Relaxed structures: BaTiO3

One point defect at a time was put into BaTiO3: O vacancy (next to 2 Ti); O vacancy (next to 1 Ti); Ti vacancy. The perfect cell has 30 atoms. Its lattice was held, and the atoms relaxed.

A neutral O vacancy (next to 2 Ti) in BaTiO3 (Pm), 30-atom cell, spin-polarized, relaxed in PBEsol (Quantum ESPRESSO):
29
Lattice="-3.9626 3.9626 4.0605 -3.9626 -3.9626 4.0605 3.9626 0 8.121" pbc="T T T"
Ti 0 -0.108 0.358
O 0 0.06 2.227
Ba -1.985 -1.981 2.347
Ba -1.991 1.981 2.347
O -2.022 -0.071 4.331
O 1.982 0.017 4.346
O -3.963 1.981 4.283
Ti -0.003 0 4.432
Ti -3.963 0.108 4.419
O -3.962 -0.06 6.288
O -0.006 0 6.324
Ba -1.948 -1.981 6.448
Ba -1.952 1.981 6.449
O -4.013 -1.981 8.399
O 0.055 -1.981 8.39
O -1.98 -0.017 8.406
O -5.985 0.071 8.392
O 2.025 0.072 8.397
O -3.949 1.981 8.358
O -0.012 1.981 8.427
Ti -3.966 0 8.493
Ti -0.002 0.001 8.5
Ba -2.009 -1.981 10.441
O -3.968 0 10.385
O 0.006 -0.045 10.415
Ba -2.007 1.981 10.442
O -1.937 -0.072 12.457
Ti -3.965 -0.001 12.561
O -3.957 0.045 14.476

A neutral O vacancy (next to 1 Ti) in BaTiO3 (Pm), 30-atom cell, spin-polarized, relaxed in PBEsol (Quantum ESPRESSO):
{"group": "C2/m", "cell": {"a": 11.347, "b": 7.925, "c": 9.036, "beta": 109.69}, "sites": [["Ba", "4g", 0, 0.2533, 0], ["Ba", "8j", 0.1661, 0.2507, 0.6679], ["O", "2d", 0, 0.5, 0.5], ["O", "4e", 0.25, 0.25, 0], ["O", "4i", 0.082, 0, 0.8244], ["O", "4i", 0.0831, 0.5, 0.8339], ["O", "4i", 0.166, 0.5, 0.1681], ["O", "4i", 0.1672, 0, 0.1635], ["O", "4i", 0.2456, 0, 0.4996], ["O", "8j", 0.0823, 0.2463, 0.337], ["Ti", "4i", 0.0827, 0.5, 0.3359], ["Ti", "4i", 0.0924, 0, 0.3143], ["Ti", "4i", 0.2451, 0.5, 0.0076]]}
